Relaxed structures: InSn2Te4

Films of InSn2Te4 with (110) faces were cut to different thicknesses. Each has the bulk's composition, and bare surfaces. Indices refer to the conventional cell of the ordered crystal (I-42d). The in-plane lattice was held at the bulk's, and all atoms relaxed.

InSn2Te4 (I-42d), relaxed in r2SCAN (VASP):
{"group": "I-42d", "cell": {"a": 10.593, "c": 8.705}, "sites": [["In", "4a", 0, 0, 0], ["Sn", "8d", 0.2364, 0.75, 0.625], ["Te", "16e", 0.0386, 0.7472, 0.3731]]}

The (110) surface of InSn2Te4 (I-42d), 3.7 Å film, relaxed in PBEsol (VASP):
7
Lattice="8.5316 0.0005 0 -4.2277 7.366 0 0 0 16.1859" pbc="T T F"
Te -0.12 5.185 6.496
Sn -1.527 2.783 6.77
Te 4.587 4.461 7.229
In 1.914 4.098 8.093
Te 0.252 1.973 8.957
Sn 4.785 6.405 9.416
Te 2.001 6.402 9.69

The (110) surface of InSn2Te4 (I-42d), 3.7 Å film, relaxed in r2SCAN (VASP):
7
Lattice="8.6634 -0.0471 0 -4.3341 7.5513 0 0 0 16.1859" pbc="T T F"
Te -0.063 5.246 6.39
Sn -1.578 2.922 6.74
Te 4.63 4.55 7.296
In 1.913 4.19 8.093
Te 0.232 2.026 8.89
Sn 4.769 6.565 9.446
Te 1.998 6.429 9.796

The (110) surface of InSn2Te4 (I-42d), 7.4 Å film, relaxed in PBEsol (VASP):
14
Lattice="8.5316 0.0005 0 -4.2277 7.366 0 0 0 19.8859" pbc="T T F"
Te 2.155 7.124 7.143
Te 4.479 3.768 7.197
Sn 6.729 2.321 8.543
In 1.9 4.549 8.499
Sn 4.644 6.359 8.457
Te 1.445 1.728 8.672
Te -0.926 5.459 8.951
Te 3.34 5.459 10.935
Te 5.711 1.728 11.214
Sn 2.463 2.321 11.343
In -2.366 4.549 11.387
Sn 0.378 6.358 11.429
Te 0.213 3.768 12.689
Te -2.111 7.124 12.743

The (110) surface of InSn2Te4 (I-42d), 7.4 Å film, relaxed in r2SCAN (VASP):
14
Lattice="8.6634 -0.0471 0 -4.3341 7.5513 0 0 0 19.8859" pbc="T T F"
Te 4.496 3.909 7.01
Te 2.262 7.244 7.107
Sn 6.691 2.355 8.41
In 1.98 4.602 8.411
Sn 4.77 6.445 8.444
Te 1.286 1.847 8.842
Te -0.919 5.48 8.992
Te 3.412 5.456 10.894
Te 5.618 1.823 11.044
Sn 0.438 6.469 11.442
Sn 2.359 2.378 11.476
In -2.352 4.626 11.474
Te -2.07 7.267 12.779
Te 0.164 3.932 12.876

The (110) surface of InSn2Te4 (I-42d), 11.1 Å film, relaxed in PBEsol (VASP):
21
Lattice="8.5316 0.0005 0 -4.2277 7.366 0 0 0 23.5859" pbc="T T F"
Te 1.963 6.85 6.642
Te 4.179 3.176 6.934
Sn 4.62 5.919 7.795
Sn 6.68 2.085 7.895
Te 1.434 2.375 8.05
In 1.105 5.105 8.68
Te -1.321 5.677 9.961
Te 5.502 1.353 10.442
Te 3.321 5.519 10.419
Sn 2.823 2.642 10.998
In -2.073 3.613 11.793
Sn 0.599 6.261 12.588
Te 0.36 3.298 13.144
Te -2.137 7.283 13.167
Te 4.296 4.004 13.625
In 3.566 1.621 14.906
Te 1.53 7.326 15.536
Sn -0.866 2.65 15.691
Sn -3.138 6.363 15.791
Te -0.547 5.36 16.652
Te 1.627 1.761 16.943
